Relaxed structures: ScCuSnS3

In ScCuSnS3, one Cu atom in 6 was replaced by Zn or Hg. All runs used one cell of 36 atoms, in which the atoms and the lattice relaxed.

ScCuSnS3 (P21/m), relaxed in r2SCAN:
{"group": "P2_1/m", "cell": {"a": 3.849, "b": 9.77, "c": 6.661, "beta": 105.84}, "sites": [["Cu", "2e", 0.4494, 0.75, 0.9434], ["S", "2e", 0.0592, 0.75, 0.149], ["S", "4f", 0.3794, 0.5577, 0.7376], ["Sc", "2a", 0, 0, 0], ["Sn", "2e", 0.4015, 0.25, 0.4944]]}

Zn substituting for Cu in ScCuSnS3 (P21/m), 1 in 6, relaxed in r2SCAN:
36
Lattice="-5.654 0 6.4587 5.8789 0 6.4908 0 9.8093 0" pbc="T T T"
S -0.042 7.357 0.926
Sn 0.662 2.452 3.151
Sn 1.369 7.357 3.195
Sn -2.497 7.357 3.353
S -3.72 5.434 4.776
S 3.976 5.439 4.787
S 0.133 5.495 4.806
S 0.133 9.219 4.806
S -3.72 9.28 4.776
S 3.976 9.275 4.787
S -1.792 2.452 5.515
S 2.072 2.452 5.505
Cu -3.823 7.357 6.038
Cu 3.866 7.357 6.049
Zn 0.06 7.357 6.184
Sc 5.871 0.01 6.481
Sc -1.852 0.061 6.487
Sc 2.083 0.058 6.49
Sc -1.852 4.844 6.487
Sc 2.083 4.847 6.49
Sc 5.871 4.895 6.481
Cu 0.192 2.452 6.843
Cu -3.66 2.452 6.866
Cu 4.027 2.452 6.876
S -1.868 7.357 7.437
S 2.038 7.357 7.43
S 0.102 0.551 8.134
S 0.102 4.354 8.134
S -3.758 0.546 8.165
S 3.951 0.557 8.181
S 3.951 4.348 8.181
S -3.758 4.359 8.165
Sn -1.11 2.452 9.641
Sn 2.687 2.452 9.644
Sn -0.428 7.357 9.85
S 0.258 2.452 12.007

Zn substituting for Cu in ScCuSnS3 (P21/m), 1 in 6, relaxed in PBEsol:
36
Lattice="-5.5425 0 6.3612 5.6639 0 6.306 0 9.5941 0" pbc="T T T"
S -0.029 7.196 0.952
Sn 0.258 2.399 3.034
Sn 1.608 7.196 3.14
Sn -2.134 7.196 3.266
S -3.676 5.319 4.622
S 3.797 5.317 4.582
S 0.061 5.356 4.638
S 0.061 9.035 4.638
S -3.676 9.072 4.622
S 3.797 9.074 4.582
S -1.794 2.399 5.35
S 1.955 2.399 5.316
Cu -3.736 7.196 5.924
Cu 3.736 7.196 5.872
Zn 0.021 7.196 6.03
Sc 1.982 0.064 6.34
Sc 1.982 4.733 6.34
Sc -1.842 0.063 6.367
Sc -1.842 4.734 6.367
Cu 0.117 2.399 6.729
Cu 3.843 2.399 6.737
Cu -3.619 2.399 6.783
S -1.864 7.196 7.337
S 1.952 7.196 7.301
S 0.077 0.526 8.028
S 3.824 0.525 8.042
S 0.077 4.271 8.028
S 3.824 4.272 8.042
S -3.675 0.515 8.08
S -3.675 4.282 8.08
Sn -1.508 2.399 9.439
Sn 2.185 2.399 9.411
Sn -0.18 7.196 9.654
S 0.147 2.399 11.688
Sc 0.124 0.011 12.659
Sc 0.124 4.786 12.659

Zn substituting for Cu in ScCuSnS3 (P21/m), 1 in 6, relaxed in HSE06:
36
Lattice="-5.6573 0 6.4484 5.8991 0 6.4951 0 9.7841 0" pbc="T T T"
S -0.048 7.338 0.95
Sn 0.648 2.446 3.162
Sn 1.404 7.338 3.173
Sn -2.491 7.338 3.362
S -3.715 5.399 4.773
S 4.002 5.411 4.793
S 0.148 5.469 4.803
S 0.148 9.208 4.803
S -3.715 9.277 4.773
S 4.002 9.265 4.793
S -1.784 2.446 5.49
S 2.091 2.446 5.477
Cu -3.829 7.338 6.04
Cu 3.868 7.338 6.064
Zn 0.067 7.338 6.175
Sc 5.889 0.013 6.49
Sc -1.849 0.059 6.481
Sc 2.092 0.054 6.485
Sc -1.849 4.833 6.481
Sc 2.092 4.838 6.485
Sc 5.889 4.879 6.49
Cu 0.211 2.446 6.83
Cu -3.652 2.446 6.86
Cu 4.054 2.446 6.866
S -1.858 7.338 7.445
S 2.035 7.338 7.446
S 0.106 0.53 8.123
S 0.106 4.363 8.123
S -3.768 0.525 8.161
S 3.955 0.542 8.178
S 3.955 4.35 8.178
S -3.768 4.367 8.161
Sn -1.102 2.446 9.627
Sn 2.69 2.446 9.656
Sn -0.402 7.338 9.851
S 0.285 2.446 11.982

Hg substituting for Cu in ScCuSnS3 (P21/m), 1 in 6, relaxed in r2SCAN:
36
Lattice="-5.6935 0 6.4486 5.8948 0 6.4599 0 9.8953 0" pbc="T T T"
S -0.091 7.421 0.87
Sn 1.582 7.421 2.844
Sn -2.535 7.421 3.229
Sn 0.56 2.474 3.599
S 0.178 5.064 4.719
S 0.178 9.779 4.719
S -3.681 5.495 4.778
S 4.007 5.504 4.789
S -3.681 9.348 4.778
S 4.007 9.339 4.789
Hg -0.349 7.421 5.45
S -1.811 2.474 5.573
S 2.159 2.474 5.663
Cu -4.012 7.421 5.9
Cu 3.723 7.421 5.991
Sc -5.643 0.038 6.462
Sc 2.07 0.02 6.488
Sc -1.819 0.06 6.505
Sc -5.643 4.91 6.462
Sc -1.819 4.888 6.505
Sc 2.07 4.928 6.488
Cu -3.727 2.474 6.865
Cu 0.208 2.474 6.932
Cu 4.176 2.474 6.917
S 1.929 7.421 7.361
S -2.038 7.421 7.645
S -3.765 0.567 8.134
S -3.765 4.38 8.134
S 0.102 0.565 8.194
S 3.992 0.565 8.176
S 0.102 4.383 8.194
S 3.992 4.382 8.176
Sn -1.193 2.474 9.643
Sn 2.727 2.474 9.622
Sn -0.417 7.421 9.794
S 0.262 2.474 11.95

Hg substituting for Cu in ScCuSnS3 (P21/m), 1 in 6, relaxed in PBEsol:
36
Lattice="-5.6077 0 6.3626 5.7165 0 6.2948 0 9.6731 0" pbc="T T T"
S -0.071 7.255 0.939
Sn 1.564 7.255 3.068
Sn -2.256 7.255 3.258
Sn 0.344 2.418 3.38
S 0.115 5.01 4.506
S 0.115 9.5 4.506
S -3.687 5.386 4.648
S 3.856 5.373 4.596
S -3.687 9.124 4.648
S 3.856 9.137 4.596
S -1.811 2.418 5.4
S 2.05 2.418 5.431
Hg -0.217 7.255 5.692
Cu -3.868 7.255 5.929
Cu 3.723 7.255 5.873
Sc 1.986 0.028 6.32
Sc 1.986 4.808 6.32
Sc -5.581 0.022 6.377
Sc -1.847 0.045 6.365
Sc -5.581 4.814 6.377
Sc -1.847 4.792 6.365
Cu -3.682 2.418 6.729
Cu 0.143 2.418 6.745
Cu 3.977 2.418 6.747
S 1.946 7.255 7.285
S -2.087 7.255 7.522
S 0.074 0.538 8.032
S 3.85 0.542 8.025
S -3.697 0.57 8.042
S -3.697 4.266 8.042
S 0.074 4.298 8.032
S 3.85 4.295 8.025
Sn -1.462 2.418 9.42
Sn 2.352 2.418 9.393
Sn -0.296 7.255 9.586
S 0.145 2.418 11.683
